Relaxed structures: NaNO3

Shear strain was applied to NaNO3 between [0001] and [11-20]. The strain is the decrease of the right angle between them, in hundredths of a radian. Only the atoms relaxed in the strained cells.

NaNO3 (R-3c), +0.75% shear strain between [0001] and [11-20], relaxed in PBEsol (Quantum ESPRESSO):
{"group": "P-1", "cell": {"a": 5.115, "b": 5.115, "c": 6.237, "alpha": 65.99, "beta": 89.81, "gamma": 60.0}, "sites": [["N", "2i", 0.25, 0.5001, 0.75], ["Na", "1a", 0, 0, 0], ["Na", "1f", 0.5, 0, 0.5], ["O", "2i", 0.0041, 0.746, 0.7497], ["O", "2i", 0.25, 0.2542, 0.7501], ["O", "2i", 0.4958, 0.4999, 0.7501]]}

NaNO3 (R-3c), +0.75% shear strain between [0001] and [11-20], relaxed in LDA (CP2K):
{"group": "P-1", "cell": {"a": 5.016, "b": 5.016, "c": 5.951, "alpha": 89.81, "beta": 65.28, "gamma": 60.0}, "sites": [["N", "2i", 0.5, 0.75, 0.25], ["Na", "1a", 0, 0, 0], ["Na", "1g", 0, 0.5, 0.5], ["O", "2i", 0.2496, 0.0003, 0.2504], ["O", "2i", 0.2498, 0.2501, 0.7502], ["O", "2i", 0.4999, 0.5003, 0.7502]]}

NaNO3 (R-3c), +1.5% shear strain between [0001] and [11-20], relaxed in PBEsol (Quantum ESPRESSO):
{"group": "P-1", "cell": {"a": 5.115, "b": 5.115, "c": 6.22, "alpha": 66.13, "beta": 89.62, "gamma": 60.0}, "sites": [["N", "2i", 0.25, 0.5001, 0.75], ["Na", "1a", 0, 0, 0], ["Na", "1f", 0.5, 0, 0.5], ["O", "2i", 0.004, 0.7462, 0.7494], ["O", "2i", 0.25, 0.2541, 0.7503], ["O", "2i", 0.4959, 0.4999, 0.7503]]}

NaNO3 (R-3c), +1.5% shear strain between [0001] and [11-20], relaxed in LDA (CP2K):
{"group": "P-1", "cell": {"a": 5.016, "b": 5.016, "c": 5.935, "alpha": 89.62, "beta": 65.42, "gamma": 60.0}, "sites": [["N", "2i", 0.4999, 0.7499, 0.2501], ["Na", "1a", 0, 0, 0], ["Na", "1g", 0, 0.5, 0.5], ["O", "2i", 0.2493, 0.0004, 0.2509], ["O", "2i", 0.2497, 0.2501, 0.7504], ["O", "2i", 0.4998, 0.5004, 0.7503]]}

NaNO3 (R-3c), +2.25% shear strain between [0001] and [11-20], relaxed in PBEsol (Quantum ESPRESSO):
{"group": "P-1", "cell": {"a": 5.115, "b": 5.115, "c": 6.204, "alpha": 66.27, "beta": 89.43, "gamma": 60.0}, "sites": [["N", "2i", 0.25, 0.5002, 0.75], ["Na", "1a", 0, 0, 0], ["Na", "1f", 0.5, 0, 0.5], ["O", "2i", 0.0039, 0.7465, 0.7491], ["O", "2i", 0.25, 0.2542, 0.7505], ["O", "2i", 0.496, 0.4999, 0.7504]]}
